Crystal record: K3MnZn2F9 (P63/mmc)

The starting structure is that of RbZnF3 (P63/mmc), with the Zn on one of its sites replaced by Mn, and Rb replaced by K.

Method
VASP relaxed the atoms and the lattice in PBE+U, with PBE PAW potentials (F, K_sv, Mn_pv, Zn), a 520 eV cutoff, Gaussian smearing of 0.05 eV, U = 3.9 eV on Mn d and 5×5×2 k-points along the computed cell's own vectors. r2SCAN was run once at that geometry, with no U, from the same starting spins. The spins are collinear and spin–orbit coupling is left out, so no moment has an orbital part. An atom's moment is the part within a sphere round it, so the atoms' moments needn't add up to the cell's. In a test, such moments on V to Ni lay typically 0.2 to 0.4 μB from measured ordered moments. In a test, a search of spin orders like the one below ended with antiparallel spins for three in four known antiferromagnets, and with parallel ones for seven in eight ferromagnets.

Computing times, on virtual CPUs of a shared Intel Xeon server
Method | k-points | Work | Runs | Total CPU time
PBE+U (VASP) | 5×5×2 | 1 cell of 30 atoms, relaxed | 2 | 2.4 h
r2SCAN (VASP) | 5×5×2 | 1 cell of 30 atoms, fixed geometry | 1 | 2.4 h
A total includes any relaxation, mostly from another method's geometry, and further runs for band edges, spin states, other properties or references, whose cells and meshes can differ.

The PBE+U formation energy is against the pure elements, each relaxed by the same method but with no U on Mn. It includes the fitted corrections of Wang et al. (2021) that the Materials Project uses: −0.462 eV for each F and −1.668 eV for each Mn. In a test on known compounds, such values lay typically 0.05 eV per atom from measured enthalpies, and over 0.18 in one case of ten. It doesn't show whether the crystal is stable against other compounds.

Structure
The crystal is hexagonal (P63/mmc). Its 30-atom cell in fractional coordinates:
a, b, c = 5.966, 5.966, 14.797 Å; α, β, γ = 90°, 90°, 120°
F 0.1669 0.3338 0.916
F 0.6662 0.8331 0.916
F 0.1669 0.8331 0.916
F 0.8331 0.1669 0.416
F 0.3338 0.1669 0.084
F 0.8331 0.6662 0.416
F 0.3338 0.1669 0.416
F 0.1669 0.3338 0.584
F 0.1669 0.8331 0.584
F 0.8331 0.1669 0.084
F 0.8331 0.6662 0.084
F 0.6662 0.8331 0.584
F 0.0267 0.5134 0.75
F 0.5134 0.0267 0.25
F 0.5134 0.4866 0.25
F 0.4866 0.5134 0.75
F 0.4866 0.9733 0.75
F 0.9733 0.4866 0.25
K 0.6667 0.3333 0.8955
K 0.3333 0.6667 0.3955
K 0.3333 0.6667 0.1045
K 0.6667 0.3333 0.6045
K 0 0 0.25
K 0 0 0.75
Mn 0 0 0
Mn 0 0 0.5
Zn 0.6667 0.3333 0.1556
Zn 0.3333 0.6667 0.6556
Zn 0.3333 0.6667 0.8444
Zn 0.6667 0.3333 0.3444

Spin moments in μB, in the same order of atoms:
PBE+U: 0.02 0.02 0.02 0.02 0.02 0.02 0.02 0.02 0.02 0.02 0.02 0.02 0.00 0.00 0.00 0.00 0.00 0.00 0.00 0.00 0.00 0.00 0.00 0.00 4.67 4.67 0.01 0.01 0.01 0.01
r2SCAN: 0.03 0.03 0.03 0.03 0.03 0.03 0.03 0.03 0.03 0.03 0.03 0.03 0.00 0.00 0.00 0.00 0.00 0.00 0.00 0.00 0.00 0.00 0.00 0.00 4.61 4.61 0.01 0.01 0.01 0.01

Results
Property | Method and value
Net spin moment of the 30-atom cell | PBE+U gives 10.00 μB, r2SCAN gives 9.99 μB
Formation energy | PBE+U gives −2.886 eV/atom
Volume | PBE+U gives 15.21 Å³ per atom

In PBE+U the state given has parallel spins, and a gap at the computed k-points. Its spins started with sizes of 5 μB on Mn. The crystal was first relaxed from a start with parallel spins, and one other pattern of signs was then tried at that geometry. The first state is the one given. The other had antiparallel spins that cancel, and lay within 1 meV per atom of Mn of it, above or below. So small a difference leaves the true order open. The relaxation kept the symmetry of the atoms and their starting spins. Any distortions of under 0.02 Å were then averaged out.